Tetragonal CaZnCN from first principles

CaZnCN was modelled from CaNiCN (P4/nmm) by replacing Ni by Zn.

Method
r2SCAN: meta-GGA DFT (our DFT code), gave the structure
PBEsol: plane-wave DFT (our DFT code), relaxed for itself
MACE-MPA-0: machine-learned potential, relaxed for itself

Computing times, on virtual CPUs of a shared AMD EPYC server
Method | k-points | One run
r2SCAN (our DFT code) | 11×11×5 | 42 s on 1 CPU
PBEsol (our DFT code) | 11×11×5 | 25 s on 1 CPU
SCAN (VASP) | 11×11×5 | not given
HSE06 (our DFT code) | 9×9×4 | 43 s on 4 CPUs
HISS (our DFT code) | 9×9×4 | 40 s on 4 CPUs
MACE-MPA-0 | n/a | under 1 s on 1 CPU
One run is the wall time to compute the 8-atom cell from scratch, at fixed geometry with those k-points, plus any analysis of its bands, orbitals and charges, which differs between methods.

A machine-learned potential finds that this structure, once disturbed, distorts and gains at least 54 meV per atom. The formation energy's elemental references include diamond-cubic C. The density of states is a broadened average over interpolated bands, and can be 20% or more from the value at the Fermi level itself.

Structure
The crystal is tetragonal (P4/nmm). Its primitive cell in POSCAR format:
CaZnCN
1.0
3.5758 0 0
0 3.5758 0
0 0 7.7051
C N Ca Zn
2 2 2 2
Direct
0.5 0 0.8233
0 0.5 0.1767
0.5 0 0.6493
0 0.5 0.3507
0.5 0 0.3425
0 0.5 0.6575
0 0 0
0.5 0.5 0

Stability
At 0 K, PBEsol finds no imaginary vibration at the zone centre, though MACE-MPA-0 finds it unstable against strain.

Properties
Property | r2SCAN | PBEsol | MACE-MPA-0
Formation energy (eV/atom) | −0.318 | −0.274 | −0.306
Volume per atom (Å³) | 12.32 | 12.05 | 12.53
Bulk modulus (GPa) | n/a | 109 | n/a
Density of states at E_F (states/eV per atom) | 0.22 | 0.23 | n/a
Highest phonon at Γ (cm⁻¹) | n/a | 1254 | 1117

It has no band gap in r2SCAN. It has none in HSE06 or HISS either.